Crystal record: LaPt2SnP (P4/nmm)

The starting structure is a calculated one from the Open Quantum Materials Database.

Our DFT code relaxed the cell in r2SCAN, with our DFT code's soft PAW datasets, plane waves to 500 eV, Gaussian smearing of 0.1 eV. That geometry also served for the hybrid HSE06 (our DFT code). A copy was also relaxed with PBEsol (our DFT code) and the machine-learned potential PET-OMat-S.

Computing times, on virtual CPUs of a shared AMD EPYC server
Method | k-points | One run
r2SCAN (our DFT code) | 7×7×3 | 75 s on 1 CPU
r2SCAN (GPAW) | 7×7×3 | not given
PBEsol (our DFT code) | 7×7×3 | 40 s on 1 CPU
HSE06 (our DFT code) | 7×7×3 | 3.7 min on 6 CPUs
HISS (our DFT code) | 7×7×3 | 4.7 min on 6 CPUs
PET-OMat-S | n/a | under 1 s on 1 CPU
One run is the wall time to compute the 10-atom cell from scratch, at fixed geometry with those k-points, plus any analysis of its bands, orbitals and charges, which differs between methods.

The formation energy's elemental references include orthorhombic P. HSE06 tends to make a metal's bands too wide and its moments too large, so a GGA is often nearer to measurement. The density of states is a broadened average over interpolated bands, and can be 20% or more from the value at the Fermi level itself.

The crystal is tetragonal (P4/nmm). Its primitive cell in POSCAR format:
LaPt2SnP
1.0
-0.0001 -4.5116 0
4.5116 0.0001 0
0 0 10.056
P Sn La Pt
2 2 2 4
Direct
0 0 0.5
0.5 0.5 0.5
0 0.5 0.8594
0.5 0 0.1406
0 0.5 0.2671
0.5 0 0.7329
0 0 0
0.5 0.5 0
0 0.5 0.5911
0.5 0 0.4089

At 0 K, PET-OMat-S finds it unstable against strain.

Property | Method and value
Formation energy (eV/atom) | r2SCAN gives −1.068, PBEsol gives −1.013, PET-OMat-S gives −0.978
Volume per atom (Å³) | r2SCAN gives 20.47, PBEsol gives 19.95, PET-OMat-S gives 20.66
Density of states at E_F (states/eV per atom) | r2SCAN gives 0.51, HSE06 gives 0.44, PBEsol gives 0.52

It has no band gap in r2SCAN. It has none in HSE06 or HISS either.